Crystal record: TaNbW2C4 (P3m1)

This crystal was derived from TaNbW2N4 (P3m1; itself made from NbN by substitution) by replacing N by C.

Quantum ESPRESSO relaxed the cell in PBEsol, with PseudoDojo 0.4.1 norm-conserving PBEsol pseudopotentials, cutoffs of 80 Ry for the orbitals and 320 Ry for the density, and Gaussian smearing of 0.1 eV. A copy was also relaxed with the machine-learned potential PET-OMAD-S.

Computing times, on virtual CPUs of a shared server
Method | k-points | One run
PBEsol (Quantum ESPRESSO) | 15×15×3 | 2.9 min on 8 CPUs
rSCAN (VASP) | 15×15×3 | not given
PET-OMAD-S | n/a | under 1 s on 1 CPU
One run is the wall time to compute the 8-atom cell from scratch, at fixed geometry with those k-points, plus any analysis of its bands, orbitals and charges, which differs between methods.

The density of states is a broadened average over interpolated bands, and can be 20% or more from the value at the Fermi level itself. The formation energy's elemental references include diamond-cubic C.

The crystal is trigonal (P3m1). Its primitive cell in POSCAR format:
TaNbW2C4
1.0
3.0927 0 0
-1.5464 2.6784 0
0 0 10.4434
C Nb Ta W
4 1 1 2
Direct
0 0 0.9996
0 0 0.5017
0.6667 0.3333 0.241
0.3333 0.6667 0.7567
0.3333 0.6667 0.3816
0.6667 0.3333 0.619
0.6667 0.3333 0.8883
0.3333 0.6667 0.112

Formation energy (eV/atom): PBEsol gives −0.264, PET-OMAD-S gives −0.249
Volume per atom (Å³): PBEsol gives 10.81, PET-OMAD-S gives 10.82
Bulk modulus (GPa): PET-OMAD-S gives 318
Density of states at E_F (states/eV per atom): PBEsol gives 0.33

It has no band gap in PBEsol.

At 0 K, PET-OMAD-S finds it unstable, with imaginary vibration in a supercell of 32 atoms (down to 48i cm⁻¹).